Crystal record: CrRuO3 (R3c)

This crystal was modelled from CrFeO3 (R3c; itself made from Fe2O3 by substitution) by replacing Fe by Ru.

VASP relaxed the cell in PBE, with PBE PAW potentials (O, Cr_pv, Ru_pv), a 520 eV cutoff, Gaussian smearing of 0.02 eV. That geometry also served for the hybrid HSE06 (VASP). A copy was also relaxed with PBEsol+U (Quantum ESPRESSO; U = 2.5 eV on Cr 3d and 5 eV on Fe 3d with ortho-atomic projectors) and the machine-learned potential PET-OMat-S.

Computing times, on virtual CPUs of a shared server
Method | k-points | One run
PBE (VASP) | 6×6×6 | not given
PBEsol+U (Quantum ESPRESSO) | 6×6×6 | 2.4 min on 8 CPUs
SCAN (GPAW) | 6×6×6 | not given
HSE06 (VASP) | 4×4×4 | not given
PET-OMat-S | n/a | under 1 s on 1 CPU
One run is the wall time to compute the 10-atom cell from scratch, at fixed geometry with those k-points, plus any analysis of its bands, orbitals and charges, which differs between methods.

Bulk CrRuO3 was computed with one antiparallel order, which can lower its symmetry. At its relaxed geometry under PBE, the parallel order ends about 15 meV per magnetic atom lower, so the moment, gap and stability given are not the ground state's.

Property | Method and value
Band gap (eV) | PBE gives 0.09, HSE06 gives 2.00, PBEsol+U gives 0.00
Formation energy (eV/atom) | PBE gives −1.342
Volume per atom (Å³) | PBE gives 10.15, PBEsol+U gives 10.07, PET-OMat-S gives 10.62
Bulk modulus (GPa) | PET-OMat-S gives 202

At 0 K, PET-OMat-S finds no imaginary vibration in a supercell of 80 atoms.

data_CrRuO3
_symmetry_space_group_name_H-M 'R3c'
_symmetry_Int_Tables_number 161
_cell_length_a 5.092
_cell_length_b 5.092
_cell_length_c 13.562
_cell_angle_alpha 90
_cell_angle_beta 90
_cell_angle_gamma 120
loop_
_atom_site_label
_atom_site_fract_x
_atom_site_fract_y
_atom_site_fract_z
O1 0.3533 0.0028 0.0835
Cr1 0 0 0.3416
Ru1 0 0 0.1578

Cr has 6 O at 1.95 to 2.06 Å; Ru has 6 O at 2.06 Å.